Ba3SrSn4O12 (P-42m)

This crystal was derived from SrTiO3 (I4/mcm) by replacing Ti by Sn, then replacing 75% of the Sr by Ba in an ordered pattern.

We optimised the atoms and lattice with plane-wave PBE, keeping the symmetry. We then ran r2SCAN on the result. For comparison we relaxed it with the machine-learned potential MACE-MPA-0.

Computing times, on virtual CPUs of a shared Intel Xeon (Granite Rapids) server
Method | k-points | One run
PBE | 4×4×3 | 56 s on 1 CPU
r2SCAN | 4×4×3 | 2.5 min on 2 CPUs
MACE-MPA-0 | n/a | 2.2 s on 1 CPU
One run is the wall time to compute the 20-atom cell from scratch, at fixed geometry with those k-points, plus any analysis of its bands, orbitals and charges, which differs between methods.

data_Ba3SrSn4O12
_symmetry_space_group_name_H-M 'P-42m'
_symmetry_Int_Tables_number 111
_cell_length_a 5.859
_cell_length_b 5.859
_cell_length_c 8.38
_cell_angle_alpha 90
_cell_angle_beta 90
_cell_angle_gamma 90
loop_
_atom_site_label
_atom_site_fract_x
_atom_site_fract_y
_atom_site_fract_z
O1 0.2192 0.2192 0.2491
O2 0.2855 0.7145 0.2582
O3 0 0.5 0
O4 0 0.5 0.5
Sn1 0 0.5 0.2517
Ba1 0 0 0.5
Ba2 0.5 0.5 0
Sr1 0.5 0.5 0.5
Ba3 0 0 0

Method | Band gap (eV) | Formation energy (eV/atom) | Volume per atom (Å³) | Harmonic-mean electron mass (m_e)
PBE | 0.99 | −2.166 | 14.38 | 0.258
MACE-MPA-0 | n/a | −2.333 | 14.44 | n/a
r2SCAN | 1.55 | n/a | n/a | n/a

In PBE the gap is direct in this ordered cell; the valence edge is mainly O p; the conduction edge is mainly Sn s and O p.

A sample of this composition has been made, with a cell that fits Pm-3m (Utomo et al., 2013).

At 0 K, PBE finds it unstable, with imaginary vibration at the zone centre (down to 57i cm⁻¹).